Relaxed structures: ScVO4

One point defect at a time was put into ScVO4: V-on-Sc antisite; V vacancy. The perfect cell has 48 atoms. Its lattice was held, and the atoms relaxed.

ScVO4 (P2/c), relaxed in HSE06:
{"group": "P2/c", "cell": {"a": 4.735, "b": 5.281, "c": 4.929, "beta": 96.94}, "sites": [["O", "4g", 0.2537, 0.1024, 0.0962], ["O", "4g", 0.2666, 0.4193, 0.4988], ["Sc", "2e", 0, 0.2508, 0.75], ["V", "2f", 0.5, 0.3031, 0.25]]}

ScVO4 (P2/c), relaxed in r2SCAN+D3(BJ):
{"group": "P2/c", "cell": {"a": 4.74, "b": 5.206, "c": 4.941, "beta": 97.15}, "sites": [["O", "4g", 0.2507, 0.0943, 0.0993], ["O", "4g", 0.2644, 0.4231, 0.496], ["Sc", "2e", 0, 0.2472, 0.75], ["V", "2f", 0.5, 0.3025, 0.25]]}

A neutral V-on-Sc antisite in ScVO4 (P2/c), 48-atom cell, spin-polarized, relaxed in HSE06:
{"group": "C2", "cell": {"a": 12.818, "b": 10.561, "c": 9.469, "beta": 130.23}, "sites": [["O", "4c", 0.0672, 0.3212, 0.6967], ["O", "4c", 0.0726, 0.8196, 0.1993], ["O", "4c", 0.0762, 0.3198, 0.1947], ["O", "4c", 0.0776, 0.8228, 0.6996], ["O", "4c", 0.0934, 0.5692, 0.2301], ["O", "4c", 0.1035, 0.0782, 0.7472], ["O", "4c", 0.1183, 0.1656, 0.9877], ["O", "4c", 0.1184, 0.6631, 0.4798], ["O", "4c", 0.1323, 0.5864, 0.7601], ["O", "4c", 0.1327, 0.0861, 0.2679], ["O", "4c", 0.1465, 0.1704, 0.5082], ["O", "4c", 0.1547, 0.6832, 0.0026], ["O", "4c", 0.172, 0.4379, 0.0433], ["O", "4c", 0.1723, 0.9307, 0.0499], ["O", "4c", 0.1725, 0.4284, 0.547], ["O", "4c", 0.1815, 0.9277, 0.557], ["Sc", "2a", 0, 0.0106, 0], ["Sc", "2b", 0, 0.5062, 0.5], ["Sc", "2b", 0, 0.9826, 0.5], ["Sc", "4c", 0.2467, 0.7397, 0.7431], ["Sc", "4c", 0.2478, 0.2716, 0.75], ["V", "2a", 0, 0.4563, 0], ["V", "4c", 0.0094, 0.2169, 0.2609], ["V", "4c", 0.0116, 0.7219, 0.7654], ["V", "4c", 0.2353, 0.529, 0.4771], ["V", "4c", 0.2425, 0.0328, 0.993]]}

A neutral V-on-Sc antisite in ScVO4 (P2/c), 48-atom cell, spin-polarized, relaxed in PBEsol:
{"group": "C2", "cell": {"a": 12.758, "b": 10.381, "c": 9.493, "beta": 129.94}, "sites": [["O", "4c", 0.0644, 0.3288, 0.6917], ["O", "4c", 0.069, 0.323, 0.1815], ["O", "4c", 0.074, 0.8307, 0.6965], ["O", "4c", 0.0757, 0.8224, 0.1959], ["O", "4c", 0.0943, 0.5664, 0.2209], ["O", "4c", 0.1154, 0.0868, 0.7541], ["O", "4c", 0.1217, 0.1633, 0.9933], ["O", "4c", 0.1247, 0.6632, 0.4783], ["O", "4c", 0.1283, 0.5891, 0.7522], ["O", "4c", 0.1287, 0.0852, 0.2658], ["O", "4c", 0.1371, 0.1619, 0.5045], ["O", "4c", 0.1503, 0.6836, 0.9959], ["O", "4c", 0.1679, 0.4345, 0.0435], ["O", "4c", 0.1759, 0.9264, 0.0536], ["O", "4c", 0.177, 0.4226, 0.5516], ["O", "4c", 0.1835, 0.921, 0.565], ["Sc", "2a", 0, 0.0022, 0], ["Sc", "2b", 0, 0.4967, 0.5], ["Sc", "2b", 0, 0.9945, 0.5], ["Sc", "4c", 0.2419, 0.2627, 0.7486], ["Sc", "4c", 0.2463, 0.7473, 0.7426], ["V", "2a", 0, 0.4629, 0], ["V", "4c", 0.0046, 0.2155, 0.2536], ["V", "4c", 0.0082, 0.7254, 0.7614], ["V", "4c", 0.2398, 0.528, 0.4818], ["V", "4c", 0.2481, 0.0342, 0.0021]]}

A neutral V-on-Sc antisite in ScVO4 (P2/c), 48-atom cell, spin-polarized, relaxed in r2SCAN:
{"group": "C2", "cell": {"a": 12.859, "b": 10.499, "c": 9.5, "beta": 130.2}, "sites": [["O", "4c", 0.0665, 0.3255, 0.6946], ["O", "4c", 0.0727, 0.3218, 0.1886], ["O", "4c", 0.0744, 0.8224, 0.1976], ["O", "4c", 0.0754, 0.8262, 0.698], ["O", "4c", 0.094, 0.5694, 0.2265], ["O", "4c", 0.109, 0.0822, 0.7507], ["O", "4c", 0.1206, 0.1649, 0.9912], ["O", "4c", 0.1223, 0.6635, 0.4802], ["O", "4c", 0.1301, 0.5871, 0.7559], ["O", "4c", 0.1302, 0.0856, 0.2669], ["O", "4c", 0.1416, 0.1662, 0.5071], ["O", "4c", 0.1518, 0.6828, 0.9993], ["O", "4c", 0.1702, 0.4358, 0.0438], ["O", "4c", 0.1734, 0.9282, 0.0512], ["O", "4c", 0.1745, 0.4254, 0.5483], ["O", "4c", 0.1823, 0.9242, 0.5612], ["Sc", "2a", 0, 0.0055, 0], ["Sc", "2b", 0, 0.5003, 0.5], ["Sc", "2b", 0, 0.988, 0.5], ["Sc", "4c", 0.2456, 0.2674, 0.7496], ["Sc", "4c", 0.2458, 0.7453, 0.7428], ["V", "2a", 0, 0.457, 0], ["V", "4c", 0.0065, 0.2162, 0.2573], ["V", "4c", 0.0089, 0.7234, 0.7638], ["V", "4c", 0.2376, 0.5286, 0.4794], ["V", "4c", 0.2455, 0.0327, 0.9981]]}

A neutral V-on-Sc antisite in ScVO4 (P2/c), 48-atom cell, spin-polarized, relaxed in r2SCAN+D3(BJ):
{"group": "C2", "cell": {"a": 12.814, "b": 10.412, "c": 9.48, "beta": 130.08}, "sites": [["O", "4c", 0.0673, 0.3269, 0.6948], ["O", "4c", 0.0719, 0.3231, 0.1886], ["O", "4c", 0.0742, 0.8282, 0.6973], ["O", "4c", 0.0747, 0.825, 0.1968], ["O", "4c", 0.0977, 0.5722, 0.2283], ["O", "4c", 0.1133, 0.0842, 0.7534], ["O", "4c", 0.121, 0.1641, 0.992], ["O", "4c", 0.1232, 0.6638, 0.4811], ["O", "4c", 0.1293, 0.5874, 0.7548], ["O", "4c", 0.1297, 0.0859, 0.2666], ["O", "4c", 0.1372, 0.1638, 0.5049], ["O", "4c", 0.149, 0.6819, 0.9968], ["O", "4c", 0.1705, 0.4332, 0.045], ["O", "4c", 0.1747, 0.9267, 0.0522], ["O", "4c", 0.175, 0.4236, 0.5484], ["O", "4c", 0.1823, 0.9227, 0.5618], ["Sc", "2a", 0, 0.0039, 0], ["Sc", "2b", 0, 0.4988, 0.5], ["Sc", "2b", 0, 0.9912, 0.5], ["Sc", "4c", 0.2457, 0.2634, 0.7498], ["Sc", "4c", 0.2458, 0.7472, 0.7433], ["V", "2a", 0, 0.4572, 0], ["V", "4c", 0.0049, 0.2161, 0.2559], ["V", "4c", 0.0071, 0.7246, 0.7621], ["V", "4c", 0.2388, 0.5281, 0.4809], ["V", "4c", 0.2475, 0.0323, 0.0009]]}

A neutral V vacancy in ScVO4 (P2/c), 48-atom cell, spin-polarized, relaxed in HSE06:
{"group": "C2", "cell": {"a": 12.818, "b": 10.561, "c": 9.469, "beta": 130.23}, "sites": [["O", "4c", 0.0592, 0.8405, 0.9538], ["O", "4c", 0.0717, 0.3245, 0.4476], ["O", "4c", 0.0773, 0.8232, 0.4554], ["O", "4c", 0.0804, 0.3199, 0.9575], ["O", "4c", 0.1203, 0.5824, 0.5075], ["O", "4c", 0.1216, 0.0796, 0.0104], ["O", "4c", 0.1222, 0.1636, 0.7433], ["O", "4c", 0.1232, 0.0854, 0.5134], ["O", "4c", 0.1246, 0.164, 0.2438], ["O", "4c", 0.1259, 0.6645, 0.7448], ["O", "4c", 0.1286, 0.654, 0.2673], ["O", "4c", 0.1383, 0.5878, 0.0187], ["O", "4c", 0.1671, 0.9222, 0.7968], ["O", "4c", 0.1724, 0.4259, 0.291], ["O", "4c", 0.1789, 0.423, 0.8045], ["O", "4c", 0.181, 0.9252, 0.307], ["Sc", "4c", 0.0029, 0.5022, 0.759], ["Sc", "4c", 0.0063, 0.0048, 0.2557], ["Sc", "4c", 0.2438, 0.2621, 0.4893], ["Sc", "4c", 0.2441, 0.7499, 0.0037], ["V", "2a", 0, 0.2215, 0], ["V", "2b", 0, 0.2212, 0.5], ["V", "2b", 0, 0.7219, 0.5], ["V", "4c", 0.2476, 0.0252, 0.7579], ["V", "4c", 0.2483, 0.5262, 0.7489]]}

A neutral V vacancy in ScVO4 (P2/c), 48-atom cell, spin-polarized, relaxed in PBEsol:
{"group": "C2", "cell": {"a": 12.758, "b": 10.381, "c": 9.493, "beta": 129.94}, "sites": [["O", "4c", 0.0652, 0.8408, 0.9359], ["O", "4c", 0.0729, 0.8291, 0.4469], ["O", "4c", 0.074, 0.3308, 0.4482], ["O", "4c", 0.0758, 0.3257, 0.9501], ["O", "4c", 0.1198, 0.1633, 0.7385], ["O", "4c", 0.1215, 0.6492, 0.2427], ["O", "4c", 0.1231, 0.0825, 0.0083], ["O", "4c", 0.1245, 0.6631, 0.7424], ["O", "4c", 0.1249, 0.1619, 0.2426], ["O", "4c", 0.1254, 0.5887, 0.5065], ["O", "4c", 0.1281, 0.0899, 0.5095], ["O", "4c", 0.1388, 0.59, 0.0208], ["O", "4c", 0.1753, 0.9214, 0.8027], ["O", "4c", 0.1776, 0.4223, 0.8064], ["O", "4c", 0.178, 0.4159, 0.3025], ["O", "4c", 0.1811, 0.9197, 0.3061], ["Sc", "4c", 0.0026, 0.4999, 0.2442], ["Sc", "4c", 0.0031, 0.0001, 0.2526], ["Sc", "4c", 0.2448, 0.7536, 0.0041], ["Sc", "4c", 0.2492, 0.7507, 0.4963], ["V", "2a", 0, 0.2219, 0], ["V", "2b", 0, 0.2261, 0.5], ["V", "2b", 0, 0.7235, 0.5], ["V", "4c", 0.2491, 0.0273, 0.7461], ["V", "4c", 0.2499, 0.0268, 0.2498]]}

A neutral V vacancy in ScVO4 (P2/c), 48-atom cell, spin-polarized, relaxed in r2SCAN:
{"group": "C2", "cell": {"a": 12.859, "b": 10.499, "c": 9.5, "beta": 130.2}, "sites": [["O", "4c", 0.0608, 0.8416, 0.9475], ["O", "4c", 0.0718, 0.3283, 0.4464], ["O", "4c", 0.0762, 0.8274, 0.4527], ["O", "4c", 0.0803, 0.3216, 0.956], ["O", "4c", 0.1207, 0.0781, 0.0091], ["O", "4c", 0.1207, 0.1634, 0.7425], ["O", "4c", 0.1229, 0.5862, 0.5051], ["O", "4c", 0.1236, 0.6523, 0.2614], ["O", "4c", 0.1245, 0.163, 0.2433], ["O", "4c", 0.1261, 0.6638, 0.7432], ["O", "4c", 0.1262, 0.0883, 0.5136], ["O", "4c", 0.1377, 0.5897, 0.0192], ["O", "4c", 0.1688, 0.9208, 0.7982], ["O", "4c", 0.1729, 0.4215, 0.2922], ["O", "4c", 0.1788, 0.4216, 0.8049], ["O", "4c", 0.1818, 0.9225, 0.3087], ["Sc", "4c", 0.0025, 0.4995, 0.7599], ["Sc", "4c", 0.0064, 0.0019, 0.2573], ["Sc", "4c", 0.2428, 0.7519, 0.0039], ["Sc", "4c", 0.2457, 0.259, 0.4938], ["V", "2a", 0, 0.2216, 0], ["V", "2b", 0, 0.2233, 0.5], ["V", "2b", 0, 0.7238, 0.5], ["V", "4c", 0.2489, 0.0254, 0.7562], ["V", "4c", 0.2494, 0.5264, 0.7494]]}

A neutral V vacancy in ScVO4 (P2/c), 48-atom cell, spin-polarized, relaxed in r2SCAN+D3(BJ):
{"group": "C2", "cell": {"a": 12.814, "b": 10.412, "c": 9.48, "beta": 130.08}, "sites": [["O", "4c", 0.0605, 0.8417, 0.9491], ["O", "4c", 0.0709, 0.3298, 0.445], ["O", "4c", 0.0756, 0.829, 0.4517], ["O", "4c", 0.0796, 0.3233, 0.9549], ["O", "4c", 0.1201, 0.1624, 0.742], ["O", "4c", 0.1219, 0.0793, 0.0092], ["O", "4c", 0.1233, 0.6522, 0.259], ["O", "4c", 0.1237, 0.1623, 0.2425], ["O", "4c", 0.1245, 0.5875, 0.5054], ["O", "4c", 0.1249, 0.6628, 0.7423], ["O", "4c", 0.1274, 0.0896, 0.5139], ["O", "4c", 0.1377, 0.5901, 0.0185], ["O", "4c", 0.1695, 0.9193, 0.7996], ["O", "4c", 0.1736, 0.4205, 0.2931], ["O", "4c", 0.1794, 0.4202, 0.8055], ["O", "4c", 0.1819, 0.9211, 0.309], ["Sc", "4c", 0.0026, 0.4989, 0.7596], ["Sc", "4c", 0.0062, 0.0016, 0.2573], ["Sc", "4c", 0.2429, 0.7517, 0.0035], ["Sc", "4c", 0.2458, 0.2582, 0.4943], ["V", "2a", 0, 0.2219, 0], ["V", "2b", 0, 0.2235, 0.5], ["V", "2b", 0, 0.7242, 0.5], ["V", "4c", 0.2493, 0.0255, 0.757], ["V", "4c", 0.2495, 0.5264, 0.7492]]}
